Co3SiGe2 (P-3m1)

This crystal was modelled from CoSi (Pm-3m) by replacing 66.7% of the Si by Ge in an ordered pattern.

How was it computed?
Structure relaxed by r2SCAN in the program VASP. Relaxed separately: PBEsol (VASP) and the machine-learned potential PET-OMat-S.

Computing times, on virtual CPUs of a shared Intel Xeon server
Method | k-points | One run
r2SCAN (VASP) | 10×10×7 | not given
PBEsol (VASP) | 10×10×7 | not given
MS2 (VASP) | 10×10×7 | not given
RPA@PBEsol (VASP) | n/a | not given
PET-OMat-S | n/a | under 1 s on 1 CPU
PBEsol+DMFT (w2dynamics) | 14×14×10 | 10 min on 6 CPUs
One run is the wall time to compute the 6-atom cell from scratch, at fixed geometry with those k-points, plus any analysis of its bands, orbitals and charges, which differs between methods. The RPA's time for a cell covers about twenty starts of its program, on the primitive cell and several k-meshes, which count as one run. DMFT's k-points and times are for primitive cells, which can have fewer atoms, and one run covers its bands and all the iterations of its loop.

r2SCAN tends to overstate a metal's moments. The density of states is a broadened average over interpolated bands, and can be 20% or more from the value at the Fermi level itself. Bulk Co3SiGe2 was computed with parallel spins. At its relaxed geometry under PBEsol, the lower of two antiparallel starts ends within 15 meV per magnetic atom, so the true order is left open. That test may not hold for r2SCAN, which finds much larger moments.

Where are the atoms?
{"space_group": "P-3m1 (No. 164)", "abc_angstrom": [4.025, 4.025, 4.969], "angles": [90, 90, 120], "sites": [["Ge", "2d", 0.6667, 0.3333, 0.1715], ["Si", "1b", 0, 0, 0.5], ["Co", "2d", 0.3333, 0.6667, 0.3398], ["Co", "1a", 0, 0, 0]]}

What does the calculation predict?
Property | r2SCAN | PBEsol | PET-OMat-S
Formation energy (eV/atom) | −0.041 | −0.227 | −0.128
Spin moment per atom (μB) | 0.46 | 0.31 | n/a
Volume per atom (Å³) | 11.62 | 11.47 | 11.96
Bulk modulus (GPa) | 193 | 192 | 160
Density of states within 0.4 eV of E_F (states/eV per atom) | 0.32 | 0.71 | n/a
Shear modulus (GPa) | 57 | n/a | 22

It has no band gap in r2SCAN. Dynamical mean-field theory (PBEsol+DMFT in w2dynamics; U = 7.3 eV and J = 0.88 eV on Co d) describes the paramagnet at 600 K. Such results depend on U and J. The paramagnet is a Fermi liquid. It has a mass enhancement of 1.5 and no large unscreened d moment.

What is known of its stability?
At 0 K, PBEsol finds no imaginary vibration at the zone centre. Its r2SCAN energy of mixing from CoSi and CoGe in the Pm-3m structure is +28 meV/atom. The RPA's numerical error is about 5 meV per atom in a crystal with a clear gap and 15 in one without (40 in a magnetic metal), or at times three times that, so it doesn't resolve smaller differences. Its formation energies count from magnetic elements whose own energies can be 0.1 to 0.2 eV per atom off. In RPA@PBEsol (VASP), at the r2SCAN geometry and so with some strain energy, this crystal's formation energy from the elements is −0.030 eV/atom, and its energy of mixing from CoSi and CoGe in the Pm-3m structure is 4.3 meV/atom.